Relaxed structures: NiSe

Films of NiSe with (10-10) faces were cut to different thicknesses. Each has the bulk's composition, and bare surfaces. The in-plane lattice was held at the bulk's, and all atoms relaxed.

The (10-10) surface of NiSe (P63/mmc), 12.7 Å film, relaxed in r2SCAN (VASP):
16
Lattice="3.6532 0 0 0 5.2568 0 0 0 24.5974" pbc="T T F"
Se 0 3.943 6.54
Ni 1.827 2.674 7.628
Ni 1.827 5.211 7.628
Se 0 1.314 8.499
Se 1.827 3.943 9.713
Ni 0 0.002 10.689
Ni 0 2.626 10.689
Se 1.827 1.314 11.735
Se 0 3.943 12.863
Ni 1.827 2.63 13.909
Ni 1.827 5.255 13.909
Se 0 1.314 14.884
Se 1.827 3.943 16.098
Ni 0 0.046 16.969
Ni 0 2.583 16.969
Se 1.827 1.314 18.057

The (10-10) surface of NiSe (P63/mmc), 12.7 Å film, relaxed in PBEsol (VASP):
16
Lattice="3.652 0 0 0 5.1016 0 0 0 24.5974" pbc="T T F"
Se 0 3.826 6.574
Ni 1.826 2.581 7.628
Ni 1.826 5.072 7.628
Se 0 1.275 8.522
Se 1.826 3.826 9.716
Ni 0 0.001 10.692
Ni 0 2.55 10.692
Se 1.826 1.275 11.739
Se 0 3.826 12.859
Ni 1.826 2.552 13.906
Ni 1.826 5.101 13.906
Se 0 1.275 14.882
Se 1.826 3.826 16.075
Ni 0 0.03 16.969
Ni 0 2.521 16.969
Se 1.826 1.275 18.023
